Relaxed structures: W3MoS4Te4

One point defect at a time was put into W3MoS4Te4: W vacancy (site 2 of 3); S-on-W antisite (site 2 of 3). The perfect cell has 36 atoms. Its lattice was held, and the atoms relaxed.

W3MoS4Te4 (P3m1), relaxed in PBE+D3(BJ) (VASP):
{"group": "P3m1", "cell": {"a": 3.318, "c": 25.634}, "sites": [["Mo", "1c", "2/3", "1/3", 0.8688], ["S", "1b", "1/3", "2/3", 0.3115], ["S", "1b", "1/3", "2/3", 0.8113], ["S", "1c", "2/3", "1/3", 0.0611], ["S", "1c", "2/3", "1/3", 0.5616], ["Te", "1b", "1/3", "2/3", 0.4447], ["Te", "1b", "1/3", "2/3", 0.9437], ["Te", "1c", "2/3", "1/3", 0.1944], ["Te", "1c", "2/3", "1/3", 0.6948], ["W", "1b", "1/3", "2/3", 0.1191], ["W", "1b", "1/3", "2/3", 0.6195], ["W", "1c", "2/3", "1/3", 0.3694]]}

A neutral W vacancy (site 2 of 3) in W3MoS4Te4 (P3m1), 36-atom cell, spin-polarized, relaxed in PBE+D3(BJ) (VASP):
{"group": "P31m", "cell": {"a": 5.748, "c": 25.634}, "sites": [["Mo", "1a", 0, 0, 0.1301], ["Mo", "2b", "1/3", "2/3", 0.1301], ["S", "1a", 0, 0, 0.4373], ["S", "1a", 0, 0, 0.9375], ["S", "2b", "1/3", "2/3", 0.4371], ["S", "2b", "1/3", "2/3", 0.9376], ["S", "3c", 0, 0.3333, 0.1875], ["S", "3c", 0, 0.3439, 0.691], ["Te", "1a", 0, 0, 0.304], ["Te", "1a", 0, 0, 0.8041], ["Te", "2b", "1/3", "2/3", 0.3039], ["Te", "2b", "1/3", "2/3", 0.8044], ["Te", "3c", 0, 0.33, 0.5588], ["Te", "3c", 0, 0.3333, 0.0552], ["W", "2b", "1/3", "2/3", 0.6379], ["W", "3c", 0, 0.3335, 0.3793], ["W", "3c", 0, 0.3336, 0.8796]]}

A neutral S-on-W antisite (site 2 of 3) in W3MoS4Te4 (P3m1), 36-atom cell, spin-polarized, relaxed in PBE+D3(BJ) (VASP):
36
Lattice="4.9777 2.8739 0 4.9777 -2.8739 0 0 0 -25.6344" pbc="T T T"
Te 6.606 -1.924 -24.197
Te 4.947 0.949 -24.197
Te 8.265 0.949 -24.197
Mo 4.947 -0.967 -22.276
Mo 8.265 -0.967 -22.276
Mo 6.606 1.907 -22.276
S 6.606 -1.925 -20.803
S 4.946 0.949 -20.803
S 8.265 0.949 -20.803
Te 4.934 -0.974 -17.829
Te 8.253 -0.973 -17.83
Te 6.594 1.9 -17.83
W 6.594 -1.932 -15.898
W 4.934 0.942 -15.898
W 8.251 0.941 -15.894
S 4.936 -0.973 -14.415
S 8.254 -0.978 -14.415
S 6.591 1.903 -14.415
Te 8.217 0.921 -11.478
Te 1.609 0.84 -11.353
Te 4.843 0.987 -11.353
S 5.726 -0.517 -9.446
W 8.214 -0.894 -9.349
W 6.643 1.826 -9.349
S 3.347 -1.891 -7.987
S 1.758 0.783 -7.866
S 4.868 1.145 -7.866
Te 4.964 -0.957 -4.988
Te 8.28 -0.951 -4.979
Te 6.627 1.912 -4.979
W 6.623 -1.916 -3.054
W 4.962 0.959 -3.054
W 8.284 0.96 -3.049
S 4.965 -0.956 -1.567
S 8.281 -0.958 -1.567
S 6.621 1.916 -1.567
